Computed properties of AlGaBi2S4 (C2/m)

AlGaBi2S4 was built from AlBiS2 (C2/c) by replacing 50% of the Al by Ga in an ordered pattern.

How was it computed?
The geometry is from PBEsol (VASP, 450 eV cutoff) under symmetry constraints. Values from the machine-learned potential MACE-MPA-0 follow a separate relaxation.

Computing times, on virtual CPUs of a shared Intel Xeon server
Method | k-points | One run
PBEsol (VASP) | 6×5×4 | 3.1 min on 8 CPUs
r2SCAN (VASP) | 6×5×4 | 6.1 min on 8 CPUs
OFR2 (VASP) | 6×5×4 | 5 min on 8 CPUs
HSE06 (VASP) | 6×6×4 | 98 min on 16 CPUs
MACE-MPA-0 | n/a | under 1 s on 1 CPU
One run is the wall time to compute the 16-atom cell from scratch, at fixed geometry with those k-points, plus any analysis of its bands, orbitals and charges, which differs between methods. HSE06 (VASP) takes its exact exchange from every second k-point along each axis.

The formation energy's elemental references include the S8 molecule. The density of states is a broadened average over interpolated bands, and can be 20% or more from the value at the Fermi level itself.

Where are the atoms?
data_AlGaBi2S4
_symmetry_space_group_name_H-M 'C2/m'
_symmetry_Int_Tables_number 12
_cell_length_a 12.205
_cell_length_b 7.045
_cell_length_c 8.418
_cell_angle_alpha 90
_cell_angle_beta 104.07
_cell_angle_gamma 90
loop_
_atom_site_label
_atom_site_fract_x
_atom_site_fract_y
_atom_site_fract_z
Al1 0.25 0.25 0.5
Ga1 0 0.5 0.5
Ga2 0 0 0.5
S1 0.1933 0 0.6612
S2 0.0582 0.2524 0.3386
S3 0.3014 0 0.3388
Bi1 0.2299 0 0.0001
Bi2 0 0.2654 0

What does the calculation predict?
Property | PBEsol | MACE-MPA-0
Formation energy (eV/atom) | −0.636 | −0.591
Volume per atom (Å³) | 21.94 | 22.83
Density of states within 0.4 eV of E_F (states/eV per atom) | 0.12 | n/a

It has no band gap in PBEsol, and the states at the Fermi level are mainly Bi p. It has none in HSE06 either.

What is known of its stability?
At 0 K, MACE-MPA-0 finds it unstable, with imaginary vibration at the zone centre (down to 43i cm⁻¹).